Relaxed structures: LaRu2GeSi

Films of LaRu2GeSi with (100) faces were cut to different thicknesses. Each has the bulk's composition, and bare surfaces. The in-plane lattice was held at the bulk's, and all atoms relaxed.

The (100) surface of LaRu2GeSi (I4mm), 4.2 Å film, relaxed in r2SCAN:
10
Lattice="10.0799 0 0 0 4.2635 0 0 0 15.1148" pbc="T T F"
Ge 1.247 2.132 6.212
Ru 2.39 0 6.436
Si 8.622 2.132 6.664
Ru 7.653 0 6.833
La 5.307 2.132 6.773
La 0.267 0 8.342
Ru 2.614 2.132 8.281
Si 3.582 0 8.451
Ru 7.43 2.132 8.678
Ge 6.287 0 8.903

The (100) surface of LaRu2GeSi (I4mm), 4.2 Å film, relaxed in PBEsol:
10
Lattice="9.9618 0 0 0 4.2293 0 0 0 15.1148" pbc="T T F"
Ge 1.238 2.115 6.204
Ru 2.404 0 6.467
Si 8.535 2.115 6.608
Ru 7.54 0 6.808
La 5.208 2.115 6.797
La 0.227 0 8.318
Ru 2.559 2.115 8.306
Si 3.554 0 8.507
Ru 7.385 2.115 8.648
Ge 6.218 0 8.911

The (100) surface of LaRu2GeSi (I4mm), 6.3 Å film, relaxed in r2SCAN:
15
Lattice="10.0799 0 0 0 4.2635 0 0 0 17.2296" pbc="T T F"
Ge 1.408 2.132 6.444
La 4.961 2.132 6.489
Si 8.646 2.132 6.548
Ru 2.606 0 6.597
Ru 7.6 0 6.591
La 0.016 0 8.615
Si 3.7 0 8.615
Ge 6.278 0 8.615
Ru 2.64 2.132 8.615
Ru 7.542 2.132 8.615
Ru 2.606 0 10.633
Ru 7.6 0 10.639
La 4.961 2.132 10.741
Si 8.646 2.132 10.682
Ge 1.408 2.132 10.785

The (100) surface of LaRu2GeSi (I4mm), 6.3 Å film, relaxed in PBEsol:
15
Lattice="9.9618 0 0 0 4.2293 0 0 0 17.2296" pbc="T T F"
Ge 1.359 2.115 6.446
La 4.913 2.115 6.513
Si 8.575 2.115 6.548
Ru 2.58 0 6.6
Ru 7.503 0 6.601
La 0.027 0 8.615
Si 3.664 0 8.615
Ge 6.186 0 8.615
Ru 2.59 2.115 8.615
Ru 7.466 2.115 8.615
Ru 2.58 0 10.629
Ru 7.503 0 10.628
La 4.913 2.115 10.716
Si 8.575 2.115 10.681
Ge 1.359 2.115 10.783

The (100) surface of LaRu2GeSi (I4mm), 8.5 Å film, relaxed in r2SCAN:
20
Lattice="10.0799 0 0 0 4.2635 0 0 0 19.3443" pbc="T T F"
Ge 1.638 2.132 6.403
La 4.992 2.132 6.43
Si 8.408 2.132 6.476
Ru 2.806 0 6.627
Ru 7.412 0 6.587
La 0.003 0 8.334
Ru 7.497 2.132 8.63
Ge 6.268 0 8.733
Ru 2.663 2.132 8.651
Si 3.711 0 8.759
Ge 1.228 2.132 10.611
Si 8.751 2.132 10.585
Ru 2.457 0 10.715
Ru 7.703 0 10.694
La 5.043 2.132 11.011
Ru 7.846 2.132 12.717
Ru 2.372 2.132 12.758
Si 3.368 0 12.868
Ge 6.678 0 12.942
La 10.032 0 12.915

The (100) surface of LaRu2GeSi (I4mm), 8.5 Å film, relaxed in PBEsol:
20
Lattice="9.9618 0 0 0 4.2293 0 0 0 19.3443" pbc="T T F"
Ge 1.525 2.115 6.422
La 4.929 2.115 6.481
Si 8.407 2.115 6.497
Ru 2.743 0 6.639
Ru 7.354 0 6.601
La 0.013 0 8.38
Ru 7.418 2.115 8.627
Ge 6.187 0 8.726
Ru 2.621 2.115 8.65
Si 3.671 0 8.756
Ge 1.206 2.115 10.619
Si 8.652 2.115 10.588
Ru 2.438 0 10.718
Ru 7.602 0 10.694
La 4.994 2.115 10.964
Ru 2.373 2.115 12.743
Ru 7.724 2.115 12.705
Si 3.426 0 12.848
Ge 6.506 0 12.923
La 9.91 0 12.864
